Relaxed structures: Mo2STe3

In Mo2STe3, a fraction x of the Te atoms was replaced by Se. Every composition used one cell of 12 atoms with 6 of these sites, and the atoms and the lattice relaxed.

Mo2STe3 (Pmn21), relaxed in r2SCAN+rVV10 (our DFT code):
{"group": "Pmn2_1", "cell": {"a": 3.444, "b": 5.954, "c": 13.967}, "sites": [["Mo", "2a", 0, 0.1035, 0.255], ["Mo", "2a", 0, 0.4189, 0.7554], ["S", "2a", 0, 0.4258, 0.3588], ["Te", "2a", 0, 0.0752, 0.8851], ["Te", "2a", 0, 0.0769, 0.6271], ["Te", "2a", 0, 0.4286, 0.1186]]}

Mo2STe3 (Pmn21), relaxed in rVV10 (our DFT code):
{"group": "Pmn2_1", "cell": {"a": 3.498, "b": 6.045, "c": 13.988}, "sites": [["Mo", "2a", 0, 0.104, 0.2552], ["Mo", "2a", 0, 0.4199, 0.7557], ["S", "2a", 0, 0.4256, 0.3602], ["Te", "2a", 0, 0.0753, 0.887], ["Te", "2a", 0, 0.0774, 0.6256], ["Te", "2a", 0, 0.4288, 0.1163]]}

Mo2STe3 (Pmn21), relaxed in SCAN+rVV10 (VASP):
{"group": "Pmn2_1", "cell": {"a": 3.412, "b": 5.909, "c": 14.028}, "sites": [["Mo", "2a", 0, 0.0972, 0.2546], ["Mo", "2a", 0, 0.4235, 0.7556], ["S", "2a", 0, 0.4195, 0.3589], ["Te", "2a", 0, 0.0801, 0.8844], ["Te", "2a", 0, 0.0829, 0.627], ["Te", "2a", 0, 0.4236, 0.1195]]}

Mo2STe3 (Pmn21), relaxed in r2SCAN+rVV10+SOC (our DFT code):
{"group": "Pmn2_1", "cell": {"a": 3.445, "b": 5.955, "c": 13.961}, "sites": [["Mo", "2a", 0, 0.1035, 0.255], ["Mo", "2a", 0, 0.4191, 0.7554], ["S", "2a", 0, 0.4257, 0.3589], ["Te", "2a", 0, 0.0753, 0.8851], ["Te", "2a", 0, 0.077, 0.6271], ["Te", "2a", 0, 0.4285, 0.1185]]}

Mo4S2Te5Se (Pm), relaxed in r2SCAN+rVV10 (our DFT code):
{"group": "Pm", "cell": {"a": 5.885, "b": 3.413, "c": 13.874, "beta": 91.51}, "sites": [["Mo", "1a", 0.1178, 0, 0.2582], ["Mo", "1a", 0.3978, 0, 0.7493], ["Mo", "1b", 0.5983, 0.5, 0.2584], ["Mo", "1b", 0.8869, 0.5, 0.749], ["S", "1a", 0.4483, 0, 0.3626], ["S", "1b", 0.5662, 0.5, 0.853], ["Se", "1a", 0.0536, 0, 0.6358], ["Te", "1a", 0.067, 0, 0.8835], ["Te", "1a", 0.4357, 0, 0.1199], ["Te", "1b", 0.5482, 0.5, 0.6112], ["Te", "1b", 0.9311, 0.5, 0.1281], ["Te", "1b", 0.9492, 0.5, 0.391]]}

Mo4S2Te5Se (Pm), relaxed in rVV10 (our DFT code):
{"group": "Pm", "cell": {"a": 5.972, "b": 3.468, "c": 13.89, "beta": 91.65}, "sites": [["Mo", "1a", 0.1198, 0, 0.2585], ["Mo", "1a", 0.3969, 0, 0.7494], ["Mo", "1b", 0.5993, 0.5, 0.2588], ["Mo", "1b", 0.8847, 0.5, 0.749], ["S", "1a", 0.4505, 0, 0.3641], ["S", "1b", 0.5652, 0.5, 0.8543], ["Se", "1a", 0.0515, 0, 0.6341], ["Te", "1a", 0.0663, 0, 0.8854], ["Te", "1a", 0.4367, 0, 0.1177], ["Te", "1b", 0.5456, 0.5, 0.6087], ["Te", "1b", 0.9317, 0.5, 0.1266], ["Te", "1b", 0.9517, 0.5, 0.3934]]}

Mo4S2Te5Se (Pm), relaxed in SCAN+rVV10 (VASP):
{"group": "Pm", "cell": {"a": 5.85, "b": 3.384, "c": 13.906, "beta": 91.3}, "sites": [["Mo", "1a", 0.1112, 0, 0.2583], ["Mo", "1a", 0.4038, 0, 0.7492], ["Mo", "1b", 0.5937, 0.5, 0.2588], ["Mo", "1b", 0.8918, 0.5, 0.7483], ["S", "1a", 0.4411, 0, 0.3632], ["S", "1b", 0.5718, 0.5, 0.8534], ["Se", "1a", 0.0608, 0, 0.6349], ["Te", "1a", 0.0711, 0, 0.8823], ["Te", "1a", 0.4315, 0, 0.121], ["Te", "1b", 0.5544, 0.5, 0.6116], ["Te", "1b", 0.9263, 0.5, 0.1282], ["Te", "1b", 0.9426, 0.5, 0.3907]]}

Mo4S2Te5Se (Pm), relaxed in r2SCAN+rVV10+SOC (our DFT code):
{"group": "Pm", "cell": {"a": 5.885, "b": 3.414, "c": 13.87, "beta": 91.51}, "sites": [["Mo", "1a", 0.1178, 0, 0.2582], ["Mo", "1a", 0.3978, 0, 0.7494], ["Mo", "1b", 0.5981, 0.5, 0.2584], ["Mo", "1b", 0.8868, 0.5, 0.749], ["S", "1a", 0.4483, 0, 0.3626], ["S", "1b", 0.5662, 0.5, 0.8531], ["Se", "1a", 0.0536, 0, 0.6358], ["Te", "1a", 0.067, 0, 0.8836], ["Te", "1a", 0.4356, 0, 0.1198], ["Te", "1b", 0.5483, 0.5, 0.6112], ["Te", "1b", 0.9311, 0.5, 0.128], ["Te", "1b", 0.9491, 0.5, 0.391]]}

Mo4S2Te3Se3 (Pm), relaxed in r2SCAN+rVV10 (our DFT code):
{"group": "Pm", "cell": {"a": 5.812, "b": 3.357, "c": 13.366, "beta": 90.62}, "sites": [["Mo", "1a", 0.0834, 0, 0.7399], ["Mo", "1a", 0.4295, 0, 0.246], ["Mo", "1b", 0.5739, 0.5, 0.7403], ["Mo", "1b", 0.9124, 0.5, 0.2458], ["S", "1a", 0.41, 0, 0.6304], ["S", "1b", 0.5839, 0.5, 0.1339], ["Se", "1a", 0.0856, 0, 0.1257], ["Se", "1b", 0.5899, 0.5, 0.3713], ["Se", "1b", 0.9079, 0.5, 0.6189], ["Te", "1a", 0.0926, 0, 0.385], ["Te", "1a", 0.4162, 0, 0.8833], ["Te", "1b", 0.9147, 0.5, 0.8795]]}

Mo4S2Te3Se3 (Pm), relaxed in rVV10 (our DFT code):
{"group": "Pm", "cell": {"a": 5.901, "b": 3.41, "c": 13.396, "beta": 90.78}, "sites": [["Mo", "1a", 0.0829, 0, 0.7397], ["Mo", "1a", 0.4308, 0, 0.2458], ["Mo", "1b", 0.5724, 0.5, 0.74], ["Mo", "1b", 0.9129, 0.5, 0.2456], ["S", "1a", 0.4085, 0, 0.6291], ["S", "1b", 0.5841, 0.5, 0.1326], ["Se", "1a", 0.0858, 0, 0.1238], ["Se", "1b", 0.5914, 0.5, 0.3733], ["Se", "1b", 0.9059, 0.5, 0.6169], ["Te", "1a", 0.0946, 0, 0.3868], ["Te", "1a", 0.4163, 0, 0.8854], ["Te", "1b", 0.9145, 0.5, 0.8811]]}

Mo4S2Te3Se3 (Pm), relaxed in SCAN+rVV10 (VASP):
{"group": "Pm", "cell": {"a": 5.775, "b": 3.34, "c": 13.43, "beta": 90.65}, "sites": [["Mo", "1a", 0.0811, 0, 0.7405], ["Mo", "1a", 0.4308, 0, 0.2459], ["Mo", "1b", 0.5721, 0.5, 0.7406], ["Mo", "1b", 0.9152, 0.5, 0.2456], ["S", "1a", 0.4077, 0, 0.6308], ["S", "1b", 0.5853, 0.5, 0.1344], ["Se", "1a", 0.0876, 0, 0.1256], ["Se", "1b", 0.592, 0.5, 0.3709], ["Se", "1b", 0.906, 0.5, 0.6195], ["Te", "1a", 0.0945, 0, 0.3842], ["Te", "1a", 0.4147, 0, 0.8827], ["Te", "1b", 0.913, 0.5, 0.8792]]}

Mo4S2Te3Se3 (Pm), relaxed in r2SCAN+rVV10+SOC (our DFT code):
{"group": "Pm", "cell": {"a": 5.812, "b": 3.358, "c": 13.363, "beta": 90.59}, "sites": [["Mo", "1a", 0.0834, 0, 0.74], ["Mo", "1a", 0.4296, 0, 0.2459], ["Mo", "1b", 0.5738, 0.5, 0.7403], ["Mo", "1b", 0.9123, 0.5, 0.2457], ["S", "1a", 0.4102, 0, 0.6304], ["S", "1b", 0.5841, 0.5, 0.1338], ["Se", "1a", 0.0858, 0, 0.1256], ["Se", "1b", 0.5897, 0.5, 0.3713], ["Se", "1b", 0.908, 0.5, 0.6189], ["Te", "1a", 0.0925, 0, 0.385], ["Te", "1a", 0.416, 0, 0.8834], ["Te", "1b", 0.9146, 0.5, 0.8796]]}

Mo4S2TeSe5 (Pm), relaxed in rVV10 (our DFT code):
{"group": "Pm", "cell": {"a": 5.794, "b": 3.35, "c": 13.169, "beta": 90.75}, "sites": [["Mo", "1a", 0.0861, 0, 0.2595], ["Mo", "1a", 0.4261, 0, 0.7486], ["Mo", "1b", 0.5707, 0.5, 0.2593], ["Mo", "1b", 0.9177, 0.5, 0.7489], ["S", "1a", 0.4162, 0, 0.3755], ["S", "1b", 0.5913, 0.5, 0.8642], ["Se", "1a", 0.0855, 0, 0.6215], ["Se", "1a", 0.0935, 0, 0.8767], ["Se", "1a", 0.4087, 0, 0.1283], ["Se", "1b", 0.5837, 0.5, 0.618], ["Se", "1b", 0.9145, 0.5, 0.3855], ["Te", "1b", 0.9059, 0.5, 0.114]]}

Mo4S2TeSe5 (Pm), relaxed in SCAN+rVV10 (VASP):
{"group": "Pm", "cell": {"a": 5.687, "b": 3.289, "c": 13.206, "beta": 90.42}, "sites": [["Mo", "1a", 0.0843, 0, 0.2582], ["Mo", "1a", 0.4271, 0, 0.7495], ["Mo", "1b", 0.5699, 0.5, 0.2579], ["Mo", "1b", 0.9195, 0.5, 0.7496], ["S", "1a", 0.4132, 0, 0.3726], ["S", "1b", 0.5913, 0.5, 0.8633], ["Se", "1a", 0.0883, 0, 0.6246], ["Se", "1a", 0.0928, 0, 0.8751], ["Se", "1a", 0.4091, 0, 0.1296], ["Se", "1b", 0.5867, 0.5, 0.6217], ["Se", "1b", 0.9114, 0.5, 0.382], ["Te", "1b", 0.9066, 0.5, 0.116]]}

Mo4S2TeSe5 (Pm), relaxed in r2SCAN+rVV10+SOC (our DFT code):
{"group": "Pm", "cell": {"a": 5.71, "b": 3.3, "c": 13.146, "beta": 90.61}, "sites": [["Mo", "1a", 0.0864, 0, 0.2594], ["Mo", "1a", 0.4252, 0, 0.7484], ["Mo", "1b", 0.5715, 0.5, 0.2591], ["Mo", "1b", 0.9175, 0.5, 0.7486], ["S", "1a", 0.4161, 0, 0.3742], ["S", "1b", 0.5902, 0.5, 0.8628], ["Se", "1a", 0.0855, 0, 0.6232], ["Se", "1a", 0.092, 0, 0.8746], ["Se", "1a", 0.4098, 0, 0.1304], ["Se", "1b", 0.5841, 0.5, 0.6201], ["Se", "1b", 0.9143, 0.5, 0.3834], ["Te", "1b", 0.9074, 0.5, 0.1159]]}

Mo2SSe3 (Pmn21), relaxed in r2SCAN+rVV10 (our DFT code):
{"group": "Pmn2_1", "cell": {"a": 3.271, "b": 5.663, "c": 12.963}, "sites": [["Mo", "2a", 0, 0.088, 0.2521], ["Mo", "2a", 0, 0.4188, 0.7523], ["S", "2a", 0, 0.4178, 0.3688], ["Se", "2a", 0, 0.082, 0.8809], ["Se", "2a", 0, 0.083, 0.6243], ["Se", "2a", 0, 0.4189, 0.1215]]}

Mo2SSe3 (Pmn21), relaxed in rVV10 (our DFT code):
{"group": "Pmn2_1", "cell": {"a": 3.32, "b": 5.747, "c": 12.982}, "sites": [["Mo", "2a", 0, 0.089, 0.2523], ["Mo", "2a", 0, 0.4184, 0.7525], ["S", "2a", 0, 0.4185, 0.3702], ["Se", "2a", 0, 0.0813, 0.8831], ["Se", "2a", 0, 0.0825, 0.6225], ["Se", "2a", 0, 0.4199, 0.1193]]}

Mo2SSe3 (Pmn21), relaxed in SCAN+rVV10 (VASP):
{"group": "Pmn2_1", "cell": {"a": 3.264, "b": 5.647, "c": 12.979}, "sites": [["Mo", "2a", 0, 0.0897, 0.2521], ["Mo", "2a", 0, 0.4154, 0.7523], ["S", "2a", 0, 0.4204, 0.3685], ["Se", "2a", 0, 0.0793, 0.8809], ["Se", "2a", 0, 0.0804, 0.6243], ["Se", "2a", 0, 0.4215, 0.1219]]}

Mo2SSe3 (Pmn21), relaxed in r2SCAN+rVV10+SOC (our DFT code):
{"group": "Pmn2_1", "cell": {"a": 3.271, "b": 5.664, "c": 12.962}, "sites": [["Mo", "2a", 0, 0.088, 0.2521], ["Mo", "2a", 0, 0.4189, 0.7523], ["S", "2a", 0, 0.4178, 0.3688], ["Se", "2a", 0, 0.082, 0.8809], ["Se", "2a", 0, 0.083, 0.6243], ["Se", "2a", 0, 0.4189, 0.1215]]}
